Relaxed structures: Sc3Ga2N5

In Sc3Ga2N5, every Sc atom was replaced by Al, Y or In. Each began in the structure of Sc3Ga2N5, and the atoms and the lattice relaxed within its symmetry.

Sc3Ga2N5 (R-3m), unstable to distortion according to a learned potential, relaxed in PBE (VASP):
{"group": "R-3m", "cell": {"a": 3.142, "c": 38.041}, "sites": [["Ga", "6c", 0, 0, 0.3011], ["N", "3a", 0, 0, 0], ["N", "6c", 0, 0, 0.2012], ["N", "6c", 0, 0, 0.397], ["Sc", "3b", 0, 0, 0.5], ["Sc", "6c", 0, 0, 0.0975]]}

Al3Ga2N5 (R-3m), relaxed in PBE (VASP):
{"group": "R-3m", "cell": {"a": 2.935, "c": 36.008}, "sites": [["Al", "3b", 0, 0, 0.5], ["Al", "6c", 0, 0, 0.1016], ["Ga", "6c", 0, 0, 0.2988], ["N", "3a", 0, 0, 0], ["N", "6c", 0, 0, 0.1992], ["N", "6c", 0, 0, 0.4031]]}

In3Ga2N5 (R-3m), held on the lattice of Sc3Ga2N5, relaxed in PBE (VASP):
{"group": "R-3m", "cell": {"a": 3.142, "c": 38.041}, "sites": [["Ga", "6c", 0, 0, 0.3028], ["In", "3b", 0, 0, 0.5], ["In", "6c", 0, 0, 0.0962], ["N", "3a", 0, 0, 0], ["N", "6c", 0, 0, 0.2019], ["N", "6c", 0, 0, 0.3936]]}
